Relaxed structures: Cu7Al

Biaxial strain was applied to Cu7Al in the (11-20) plane. Positive strain is tensile. Indices refer to the conventional cell of the ordered crystal (R-3m). On the cubic axes of the simpler crystal in which Al and Cu aren't told apart, (11-20) is of the type {110}. The atoms and the rest of the lattice relaxed, so that the only stress is the imposed one.

Cu7Al (R-3m), relaxed in PBEsol (VASP):
{"group": "R-3m", "cell": {"a": 2.581, "c": 49.16}, "sites": [["Al", "3b", 0, 0, 0.5], ["Cu", "3a", 0, 0, 0], ["Cu", "6c", 0, 0, 0.124], ["Cu", "6c", 0, 0, 0.2508], ["Cu", "6c", 0, 0, 0.3746]]}

Cu7Al (R-3m), -0.8% biaxial strain in the (11-20) plane, relaxed in PBEsol (VASP):
{"group": "C2/m", "cell": {"a": 4.435, "b": 2.602, "c": 16.322, "beta": 95.2}, "sites": [["Al", "2d", 0, 0.5, 0.5], ["Cu", "2a", 0, 0, 0], ["Cu", "4i", 0.1239, 0, 0.3721], ["Cu", "4i", 0.1253, 0.5, 0.8762], ["Cu", "4i", 0.2492, 0.5, 0.2476]]}

Cu7Al (R-3m), -1.6% biaxial strain in the (11-20) plane, relaxed in PBEsol (VASP):
{"group": "C2/m", "cell": {"a": 4.399, "b": 2.625, "c": 16.19, "beta": 95.2}, "sites": [["Al", "2d", 0, 0.5, 0.5], ["Cu", "2a", 0, 0, 0], ["Cu", "4i", 0.1242, 0, 0.3721], ["Cu", "4i", 0.1253, 0.5, 0.8762], ["Cu", "4i", 0.2491, 0.5, 0.2475]]}

Cu7Al (R-3m), -2.4% biaxial strain in the (11-20) plane, relaxed in PBEsol (VASP):
{"group": "C2/m", "cell": {"a": 4.363, "b": 2.65, "c": 16.059, "beta": 95.2}, "sites": [["Al", "2d", 0, 0.5, 0.5], ["Cu", "2a", 0, 0, 0], ["Cu", "4i", 0.1247, 0, 0.3721], ["Cu", "4i", 0.1251, 0.5, 0.8763], ["Cu", "4i", 0.2494, 0.5, 0.2474]]}

Cu7Al (R-3m), -2.4% biaxial strain in the (11-20) plane, other dimensions held, relaxed in PBEsol (VASP):
{"group": "C2/m", "cell": {"a": 4.363, "b": 2.581, "c": 16.059, "beta": 95.2}, "sites": [["Al", "2d", 0, 0.5, 0.5], ["Cu", "2a", 0, 0, 0], ["Cu", "4i", 0.1239, 0, 0.3723], ["Cu", "4i", 0.1255, 0.5, 0.8761], ["Cu", "4i", 0.2489, 0.5, 0.2477]]}
